Crystal record: AuCu2Sn3 (R-3)

The starting structure is that of SnCu (P6_3/mmc), with 1/3 of the Cu replaced by Au in one ordered arrangement.

Our DFT code relaxed the cell in r2SCAN, with our DFT code's soft PAW datasets, plane waves to 500 eV, Gaussian smearing of 0.1 eV. A copy was also relaxed with PBEsol (our DFT code) and the machine-learned potential PET-OMat-S.

Computing times, on virtual CPUs of a shared AMD EPYC server
Method | k-points | One run
r2SCAN (our DFT code) | 6×6×6 | 97 s on 1 CPU
r2SCAN (VASP) | 6×6×6 | not given
PBEsol (our DFT code) | 6×6×6 | 73 s on 1 CPU
r2SCAN+SOC (our DFT code) | 6×6×6 | 73 s on 4 CPUs
HSE06 (our DFT code) | 6×6×6 | 96 s on 12 CPUs
HSEsol (our DFT code) | 6×6×6 | 57 s on 12 CPUs
PET-OMat-S | n/a | under 1 s on 1 CPU
One run is the wall time to compute the 12-atom cell from scratch, at fixed geometry with those k-points, plus any analysis of its bands, orbitals and charges, which differs between methods.

The density of states is a broadened average over interpolated bands, and can be 20% or more from the value at the Fermi level itself.

data_AuCu2Sn3
_symmetry_space_group_name_H-M 'R-3'
_symmetry_Int_Tables_number 148
_cell_length_a 7.307
_cell_length_b 7.307
_cell_length_c 15.593
_cell_angle_alpha 90
_cell_angle_beta 90
_cell_angle_gamma 120
loop_
_atom_site_label
_atom_site_fract_x
_atom_site_fract_y
_atom_site_fract_z
Cu1 0 0 0.3369
Cu2 0 0 0.5
Cu3 0 0 0
Sn1 0.0082 0.3422 0.2549
Au1 0 0 0.1677

Formation energy (eV/atom): r2SCAN gives −0.046, PBEsol gives −0.121, PET-OMat-S gives −0.091
Volume per atom (Å³): r2SCAN gives 20.03, PBEsol gives 19.69, PET-OMat-S gives 20.95
Bulk modulus (GPa): PBEsol gives 93, PET-OMat-S gives 78
Density of states within 0.4 eV of E_F (states/eV per atom): r2SCAN gives 0.31, PBEsol gives 0.33
Highest phonon at Γ (cm⁻¹): PBEsol gives 217, PET-OMat-S gives 207

It has no band gap in r2SCAN. It has none in HSE06 or HSEsol either.

At 0 K, PBEsol finds no imaginary vibration at the zone centre.